TaMo5 (P2/m)

This crystal was modelled from TaW5 (P2/m; itself made from W by substitution) by replacing W by Mo.

We optimised the atoms and lattice with plane-wave LDA in VASP, keeping the symmetry. For comparison we relaxed it with the machine-learned potential PET-MAD-S 1.6.

Computing times, on virtual CPUs of a shared server
Method | k-points | One run
LDA (VASP) | 14×9×5 | 2.5 min on 4 CPUs
r2SCAN+rVV10 (VASP) | 14×9×5 | 7.7 min on 4 CPUs
PET-MAD-S 1.6 | n/a | under 1 s on 1 CPU
One run is the wall time to compute the 6-atom cell from scratch, at fixed geometry with those k-points, plus any analysis of its bands, orbitals and charges, which differs between methods.

The density of states is a broadened average over interpolated bands, and can be 20% or more from the value at the Fermi level itself.

The crystal is monoclinic (P2/m). Its primitive cell in JSON:
{"lattice_angstrom": [[2.72, 0.0, 0.0018], [0.0, 4.428, 0.0], [0.005, 0.0, 7.6937]], "species": ["Ta", "Mo", "Mo", "Mo", "Mo", "Mo"], "fractional": [[0.0, 0.0, 0.0], [0.6645, 0.5, 0.1704], [0.3393, 0.0, 0.3367], [0.0, 0.5, 0.5], [0.6607, 0.0, 0.6633], [0.3355, 0.5, 0.8296]]}

Property | Method and value
Formation energy (eV/atom) | LDA gives −0.069, PET-MAD-S 1.6 gives −0.056
Volume per atom (Å³) | LDA gives 15.44, PET-MAD-S 1.6 gives 16.09
Bulk modulus (GPa) | PET-MAD-S 1.6 gives 174
Density of states at E_F (states/eV per atom) | LDA gives 0.51
Highest phonon at Γ (cm⁻¹) | PET-MAD-S 1.6 gives 217

It has no band gap in LDA, and the states at the Fermi level are mainly Mo d. The force field EAM disagrees on the bulk modulus, giving 255 GPa.

At 0 K, local-orbital PW91 in the program SIESTA finds no imaginary vibration at the zone centre.